Relaxed structures: BaRuO3

In BaRuO3, one Ru atom in 6 (site 2 of 2) was replaced by Ag, Cd or Pb. All runs used one cell of 30 atoms, in which the atoms and the lattice relaxed.

Ag substituting for Ru (site 2 of 2) in BaRuO3 (R-3m), 1 in 6, relaxed in r2SCAN:
30
Lattice="-5.7649 0 0 2.8825 -4.9926 0 2.8825 -1.6642 14.9187" pbc="T T T"
O 0 -4.985 0.037
Ba 2.882 -4.993 0.012
O -1.434 -2.5 0.037
O 1.434 -2.5 0.037
Ru -2.882 -1.664 1.107
O -2.882 -3.233 2.329
O -4.241 -0.88 2.329
O -1.524 -0.88 2.329
Ba 0 -3.328 2.518
Ru -2.882 -1.664 3.56
O 0 -5.144 4.838
O -1.572 -2.421 4.838
O 1.572 -2.421 4.838
Ba 2.882 -4.993 4.855
Ru -2.882 -1.664 6.22
O -2.882 -3.3 7.126
O -4.299 -0.846 7.126
O -1.466 -0.846 7.126
Ba 0 -3.328 7.213
Ag 2.882 -4.993 8.598
O -1.52 -4.206 10.318
O 1.52 -4.206 10.318
Ba -2.882 -1.664 10.256
O 0 -1.574 10.318
Ru 2.882 -4.993 11.386
Ba 0 -3.328 12.433
O 1.518 -5.78 12.661
O 4.246 -5.78 12.661
O 2.882 -3.418 12.661
Ru 2.882 -4.993 13.858

Ag substituting for Ru (site 2 of 2) in BaRuO3 (R-3m), 1 in 6, relaxed in PBEsol:
30
Lattice="-5.703 0 0 2.8515 -4.939 0 2.8515 -1.6463 14.8878" pbc="T T T"
O 0 -4.93 0.036
O -1.418 -2.474 0.036
O 1.418 -2.474 0.036
Ba 0 0 -0.001
Ru -2.852 -1.646 1.09
O -2.852 -3.189 2.327
O -4.187 -0.875 2.327
O -1.516 -0.875 2.327
Ba 0 -3.293 2.533
Ru -2.852 -1.646 3.585
O 0 -5.05 4.828
O -1.522 -2.414 4.828
O 1.522 -2.414 4.828
Ba 2.852 -4.939 4.894
Ru -2.852 -1.646 6.171
O -2.852 -3.271 7.105
Ba 0 -3.293 7.149
O -4.259 -0.834 7.105
O -1.444 -0.834 7.105
Ag 2.852 -4.939 8.587
Ba -2.852 -1.646 10.21
O -1.494 -4.155 10.301
O 1.494 -4.155 10.301
O 0 -1.568 10.301
Ru 2.852 -4.939 11.368
Ba 0 -3.293 12.399
O 1.491 -5.724 12.642
O 4.212 -5.724 12.642
O 2.852 -3.368 12.642
Ru 2.852 -4.939 13.838

Cd substituting for Ru (site 2 of 2) in BaRuO3 (R-3m), 1 in 6, relaxed in r2SCAN:
30
Lattice="-5.7935 0 0 2.8968 -5.0223 -0.0411 2.8968 -1.5529 14.7019" pbc="T T T"
O -1.443 -2.745 0.059
O 1.413 -2.745 0.059
Ru -2.912 -1.842 1.047
O -4.234 -1.031 2.29
O -1.59 -1.031 2.29
O -2.912 -3.3 2.421
Ba -0.015 -3.395 2.463
Ru -2.912 -1.701 3.638
O -0.015 -5.054 4.605
Ba 2.882 -4.959 4.703
O -1.572 -2.378 4.954
O 1.541 -2.378 4.954
Ru -2.912 -1.411 6.114
O -1.389 -5.422 6.94
O 1.359 -5.422 6.94
Ba -0.015 -3.086 7.308
O -2.912 -2.694 7.534
Cd 2.882 -4.771 8.332
Ba -2.912 -1.553 10.012
O -0.015 -1.454 9.977
O -1.545 -4.115 10.076
O 1.515 -4.115 10.076
Ru 2.882 -4.959 11.138
Ba -0.015 -3.299 12.141
O 1.523 -5.789 12.375
O 4.24 -5.789 12.375
O 2.882 -3.457 12.488
Ru 2.882 -5.066 13.624
O -0.015 -1.772 14.637
Ba 2.882 -1.704 14.682

Cd substituting for Ru (site 2 of 2) in BaRuO3 (R-3m), 1 in 6, relaxed in PBEsol:
30
Lattice="-5.7323 0 0 2.8661 -4.9721 -0.0465 2.8661 -1.5211 14.6763" pbc="T T T"
O -1.427 -2.803 0.082
O 1.397 -2.803 0.082
Ru -2.881 -1.879 1.046
O -4.197 -1.041 2.262
O -1.565 -1.041 2.262
Ba -0.015 -3.368 2.445
O -2.881 -3.3 2.449
Ru -2.881 -1.68 3.622
O -0.015 -4.971 4.553
Ba 2.851 -4.881 4.692
O -1.551 -2.314 4.963
O 1.521 -2.314 4.963
Ru -2.881 -1.331 6.102
O -1.382 -5.252 6.882
O 1.352 -5.252 6.882
Ba -0.015 -2.988 7.289
O -2.881 -2.556 7.571
Cd 2.851 -4.667 8.318
O -0.015 -1.428 9.942
Ba -2.881 -1.522 10.025
O -1.521 -4.046 10.069
O 1.492 -4.046 10.069
Ru 2.851 -4.908 11.119
Ba -0.015 -3.27 12.108
O 1.493 -5.749 12.342
O 4.209 -5.749 12.342
O 2.851 -3.436 12.497
Ru 2.851 -5.058 13.604
O -0.015 -1.831 14.562
Ba 2.851 -1.722 14.64

Pb substituting for Ru (site 2 of 2) in BaRuO3 (R-3m), 1 in 6, relaxed in r2SCAN:
30
Lattice="-5.7851 0 0 2.8925 -5.01 0 2.8925 -1.67 15.4512" pbc="T T T"
O 0 -5.002 0.095
Ba 2.893 -5.01 0.075
O -1.439 -2.509 0.095
O 1.439 -2.509 0.095
Ru -2.893 -1.67 1.139
O -2.893 -3.209 2.404
O -4.225 -0.9 2.404
O -1.56 -0.9 2.404
Ba 0 -3.34 2.565
Ru -2.893 -1.67 3.678
O 0 -5.111 4.901
Ba 2.893 -5.01 4.876
O -1.533 -2.455 4.901
O 1.533 -2.455 4.901
Ru -2.893 -1.67 6.22
Ba 0 -3.34 6.977
O -2.893 -3.298 7.208
O -4.303 -0.856 7.208
O -1.482 -0.856 7.208
Pb 2.893 -5.01 8.813
O -1.547 -4.233 10.854
O 1.547 -4.233 10.854
O 0 -1.553 10.854
Ba -2.893 -1.67 10.995
Ru 2.893 -5.01 11.932
Ba 0 -3.34 13.001
O 1.542 -5.79 13.246
O 4.243 -5.79 13.246
O 2.893 -3.451 13.246
Ru 2.893 -5.01 14.472

Pb substituting for Ru (site 2 of 2) in BaRuO3 (R-3m), 1 in 6, relaxed in PBEsol:
30
Lattice="-5.7238 0 0 2.8619 -4.9569 0 2.8619 -1.6523 15.4419" pbc="T T T"
Ba 2.862 -4.957 0.066
O 0 -4.948 0.094
O -1.423 -2.483 0.094
O 1.423 -2.483 0.094
Ru -2.862 -1.652 1.133
O -2.862 -3.182 2.393
O -4.187 -0.887 2.393
O -1.537 -0.887 2.393
Ba 0 -3.305 2.568
Ru -2.862 -1.652 3.665
O 0 -5.045 4.887
Ba 2.862 -4.957 4.911
O -1.508 -2.434 4.887
O 1.508 -2.434 4.887
Ru -2.862 -1.652 6.204
Ba 0 -3.305 6.944
O -2.862 -3.274 7.184
O -4.266 -0.842 7.184
O -1.458 -0.842 7.184
Pb 2.862 -4.957 8.844
O -1.52 -4.182 10.857
O 1.52 -4.182 10.857
O 0 -1.549 10.857
Ba -2.862 -1.652 11.026
Ru 2.862 -4.957 11.939
Ba 0 -3.305 12.99
O 1.513 -5.736 13.248
O 4.211 -5.736 13.248
O 2.862 -3.399 13.248
Ru 2.862 -4.957 14.468
